Relaxed structures: YBiO3

The amount of Br in YBiO3 was varied, by putting it in place of one O atom in cells of 20 and 10 atoms. In each cell the atoms and the lattice relaxed.

YBiO3 (R3c), relaxed in HSE06 (VASP):
{"group": "R3c", "cell": {"a": 6.055, "c": 15.195}, "sites": [["Bi", "6a", 0, 0, 0.293], ["O", "18b", 0.0957, 0.375, 0.5559], ["Y", "6a", 0, 0, 0.0005]]}

Br substituting for O in YBiO3 (R3c), 8.33% Br, spin-polarized, relaxed in HSE06 (VASP):
20
Lattice="-6.3358 -0.1685 0.449 3.0142 -5.2782 -0.1468 2.3584 -1.8468 10.4168" pbc="T T T"
O -4.906 -1.622 1.221
O -1.827 -1.311 1.151
O -2.964 -3.747 1.464
Bi -0.84 -3.371 1.991
Y -3.565 -1.799 2.996
O -0.749 -5.032 3.45
O -1.564 -2.416 3.745
O 1.544 -3.017 3.776
Bi 2.465 -4.887 4.16
Y -0.493 -3.638 5.287
O 1.188 -5.017 5.822
O -2.375 -4.533 6.081
O 0.188 -1.95 6.569
Bi -4.031 -2.014 7.198
Y 2.801 -5.201 7.405
O 2.361 -3.209 8.398
O 4.135 -5.756 9.101
Br 1.112 -6.31 9.348
Bi -1.135 -4.152 10.217
Y 2.042 -2.12 10.39

Br substituting for O in YBiO3 (R3c), 8.33% Br, spin-polarized, relaxed in PBEsol (GPAW):
20
Lattice="-6.2568 -0.1514 0.4325 2.9907 -5.2175 -0.1209 2.3559 -1.8653 10.336" pbc="T T T"
O -4.882 -1.608 1.226
O -1.829 -1.235 1.191
O -2.937 -3.684 1.483
Bi -0.757 -3.313 1.991
Y -3.52 -1.812 2.975
O -0.803 -4.986 3.427
O 1.463 -3.06 3.71
O -1.496 -2.311 3.759
Bi 2.46 -4.948 4.085
Y -0.442 -3.619 5.25
O 1.167 -5.069 5.77
O -2.312 -4.517 6.022
O 0.232 -1.954 6.527
Bi -3.901 -1.95 7.136
Y 2.787 -5.147 7.333
O 2.405 -3.185 8.358
O 4.133 -5.735 8.997
Br 1.158 -6.226 9.339
Bi -1.09 -4.09 10.115
Y 2.042 -2.102 10.337

Br substituting for O in YBiO3 (R3c), 8.33% Br, spin-polarized, relaxed in r2SCAN (VASP):
20
Lattice="-6.3267 -0.1627 0.4307 3.0153 -5.2765 -0.132 2.3863 -1.8597 10.4056" pbc="T T T"
O -4.916 -1.621 1.216
O -1.842 -1.274 1.173
O -2.959 -3.732 1.476
Bi -0.799 -3.364 1.994
Y -3.554 -1.816 2.988
O -0.774 -5.036 3.443
O 1.516 -3.061 3.759
O -1.529 -2.378 3.76
Bi 2.482 -4.948 4.13
Y -0.458 -3.648 5.284
O 1.195 -5.075 5.81
O -2.349 -4.551 6.054
O 0.223 -1.961 6.565
Bi -3.972 -1.994 7.156
Y 2.823 -5.2 7.397
O 2.401 -3.204 8.392
O 4.163 -5.755 9.093
Br 1.151 -6.303 9.357
Bi -1.099 -4.132 10.186
Y 2.067 -2.111 10.393
